Hexagonal Zr2VC from first principles

This crystal was derived from Zr2AlC (P63/mmc) by replacing Al by V.

Structure relaxed by PBEsol in the program VASP. Relaxed separately: the machine-learned potential SevenNet-0.

Computing times, on virtual CPUs of a shared server
Method | k-points | One run
PBEsol (VASP) | 14×14×3 | 4.1 min on 4 CPUs
SevenNet-0 | n/a | under 1 s on 1 CPU
One run is the wall time to compute the 8-atom cell from scratch, at fixed geometry with those k-points, plus any analysis of its bands, orbitals and charges, which differs between methods.

The density of states is a broadened average over interpolated bands, and can be 20% or more from the value at the Fermi level itself. The formation energy's elemental references include diamond-cubic C. The spins were started parallel, and another order may lie lower.

Property | PBEsol | SevenNet-0
Formation energy (eV/atom) | −0.199 | −0.160
Spin moment per atom (μB) | 0.28 | n/a
Volume per atom (Å³) | 15.93 | 17.59
Bulk modulus (GPa) | n/a | 93
Density of states at E_F (states/eV per atom) | 0.99 | n/a

It has no band gap in PBEsol, and the states at the Fermi level are mainly V d and Zr d.

At 0 K, SevenNet-0 finds it unstable, with imaginary vibration in a supercell of 32 atoms (down to 85i cm⁻¹).

The crystal is hexagonal (P63/mmc). Its primitive cell in POSCAR format:
Zr2VC
1.0
3.2078 0 0
-1.6039 2.778 0
0 0 14.3033
C V Zr
2 2 4
Direct
0 0 0
0 0 0.5
0.3333 0.6667 0.75
0.6667 0.3333 0.25
0.3333 0.6667 0.0933
0.6667 0.3333 0.5933
0.6667 0.3333 0.9067
0.3333 0.6667 0.4067